DyCoO3 (Pnma)

The starting structure is Materials Project mp-22137.

VASP relaxed the atoms and the lattice in PBE+U, with PBE PAW potentials (O, Co, Dy_3), a 520 eV cutoff, Gaussian smearing of 0.05 eV, U = 3.32 eV on Co d and 4×3×5 k-points along the computed cell's own vectors. r2SCAN was run once at that geometry, with no U, from the same starting spins. The spins are collinear and spin–orbit coupling is left out, so no moment has an orbital part. An atom's moment is the part within a sphere round it, so the atoms' moments needn't add up to the cell's.

Computing times, on virtual CPUs of a shared server
Method | k-points | Work | Runs | Total CPU time
PBE+U (VASP) | 4×3×5 | 1 cell of 20 atoms, relaxed | 17 | 12 h
r2SCAN (VASP) | 4×3×5 | 1 cell of 20 atoms, fixed geometry | 1 | 22 min
A total includes any relaxation, mostly from another method's geometry, and further runs for band edges, spin states, other properties or references, whose cells and meshes can differ.

The 4f electrons of Dy are frozen in the core, as in Dy³⁺, so no computed moment includes theirs. By Hund's rules the free ion has 10 μB, from spin and orbit together, and a crystal's field can lower that. The PBE+U formation energy is against the pure elements, each relaxed by the same method but with no U on Co. It includes the fitted corrections of Wang et al. (2021) that the Materials Project uses: −0.687 eV for each O and −1.638 eV for each Co. In a test on known compounds, such values lay typically 0.05 eV per atom from measured enthalpies, and over 0.18 in one case of ten. It doesn't show whether the crystal is stable against other compounds.

The crystal is orthorhombic, Pnma (No. 62), with a = 5.467 Å, b = 7.410 Å, c = 5.165 Å. These and the sites are of the conventional cell, and the computed one has 20 atoms.

Element | Site | Position | Spin moment in PBE+U, without the 4f electrons of Dy (μB) | Spin moment in r2SCAN, without the 4f electrons of Dy (μB)
O | 4c | 0.4724, 1/4, 0.0995 | 0.00 | 0.00
O | 8d | 0.1993, 0.5500, 0.1938 | 0.00 | 0.00
Co | 4b | 0, 0, 1/2 | 0.00 | 0.01
Dy | 4c | 0.0716, 1/4, 0.9806 | 0.00 | 0.00

Net spin moment of the 20-atom cell, without the 4f electrons of Dy: PBE+U gives 0.00 μB, r2SCAN gives 0.00 μB
Formation energy: PBE+U gives −2.657 eV/atom
Volume: PBE+U gives 10.46 Å³ per atom

In PBE+U the state given has no atom with a moment of 0.1 μB or more, and a gap at the computed k-points. Its spins started with sizes of 0.6 μB on Co. The crystal was first relaxed from a start with parallel spins, and two other patterns of signs were then tried at that geometry. Both ended with much the same moments as the first. An order that wasn't tried may lie lower. The same was done from high starting moments on Co, which ended 5 meV per atom higher, with up to 2.0 μB on Co. The relaxation kept the symmetry of the atoms and their starting spins. Any distortions of under 0.02 Å were then averaged out.

The measured lattice constant c is 5.165 Å at 6 K (Knížek et al., 2013; one of 2 reports), while PBE+U gives 5.165 Å. The measured lattice constant a is 5.4104 Å (Alonso et al., 2006; one of 2 reports), while PBE+U gives 5.467 Å. The measured lattice constant b is 7.3813 Å at 6 K (Knížek et al., 2013; one of 2 reports), while PBE+U gives 7.410 Å. The measured ordered moment of Dy is 9.1 μB at 0 K (Knížek et al., 2013; it includes the orbital moment). The measured magnetic order is antiferromagnetic at 0 K (Knížek et al., 2013).